Relaxed structures: GeSi5N8

In GeSi5N8, every Si atom was replaced by Sn or Hf. Each began in the structure of GeSi5N8, and the atoms and the lattice relaxed within its symmetry.

GeHf5N8 (Pm), relaxed in PBE (VASP):
{"group": "Pm", "cell": {"a": 8.077, "b": 3.502, "c": 8.569, "beta": 116.52}, "sites": [["Ge", "1a", 0.8682, 0, 0.2221], ["Hf", "1a", 0.4612, 0, 0.1526], ["Hf", "1a", 0.7043, 0, 0.5733], ["Hf", "1b", 0.1237, 0.5, 0.7812], ["Hf", "1b", 0.2899, 0.5, 0.4222], ["Hf", "1b", 0.5497, 0.5, 0.8528], ["N", "1a", 0.3757, 0, 0.3492], ["N", "1a", 0.6562, 0, 0.995], ["N", "1a", 0.728, 0, 0.3439], ["N", "1a", 0.9817, 0, 0.7407], ["N", "1b", 0.282, 0.5, 0.6568], ["N", "1b", 0.3624, 0.5, 0.0138], ["N", "1b", 0.617, 0.5, 0.6437], ["N", "1b", 0, 0.5, 0.2526]]}
